Computed properties of Ni7Ge3Si (P-6m2)

The starting structure is that of Ni7Ge4 (P-6m2), with 1/4 of the Ge replaced by Si in one ordered arrangement.

How was it computed?
The geometry is from PBEsol (420 eV cutoff) under symmetry constraints. Values from the hybrid HSE06 and the machine-learned potential SevenNet-l3i5 follow a separate relaxation.

Computing times, on virtual CPUs of a shared Intel Xeon server
Method | k-points | One run
PBEsol | 10×10×3 | 2.1 min on 1 CPU
r2SCAN | 10×10×3 | 1.7 min on 1 CPU
HSE06 | 10×10×3 | 1.9 min on 8 CPUs
SevenNet-l3i5 | n/a | 1.8 s on 1 CPU
One run is the wall time to compute the 11-atom cell from scratch, at fixed geometry with those k-points, plus any analysis of its bands, orbitals and charges, which differs between methods.

A machine-learned potential finds that this structure, once disturbed, distorts and gains at least 15 meV per atom. The properties listed below are for a state with no moment on Ni. HSE06 tends to make a metal's bands too wide and its moments too large, so a GGA is often nearer to measurement. The density of states is a broadened average over interpolated bands, and can be 20% or more from the value at the Fermi level itself.

Where are the atoms?
data_Ni7Ge3Si
_symmetry_space_group_name_H-M 'P-6m2'
_symmetry_Int_Tables_number 187
_cell_length_a 3.9
_cell_length_b 3.9
_cell_length_c 9.817
_cell_angle_alpha 90
_cell_angle_beta 90
_cell_angle_gamma 120
loop_
_atom_site_label
_atom_site_fract_x
_atom_site_fract_y
_atom_site_fract_z
Si1 0 0 0.5
Ni1 0.6667 0.3333 0.3766
Ni2 0.6667 0.3333 0.1223
Ni3 0.3333 0.6667 0.5
Ni4 0 0 0.2527
Ge1 0.3333 0.6667 0.2405
Ge2 0 0 0

What is known of its stability?
At 0 K, SevenNet-l3i5 finds it unstable, with imaginary vibration in a supercell of 44 atoms (down to 36i cm⁻¹).

What does the calculation predict?
Property | PBEsol | HSE06 | SevenNet-l3i5
Formation energy (eV/atom) | −0.391 | −0.339 | −0.369
Volume per atom (Å³) | 11.76 | 11.79 | 12.15
Bulk modulus (GPa) | n/a | n/a | 182
Density of states within 0.4 eV of E_F (states/eV per atom) | 0.52 | 0.37 | n/a

It has no band gap in PBEsol, and the states at the Fermi level are mainly Ni d. It has none in HSE06 either.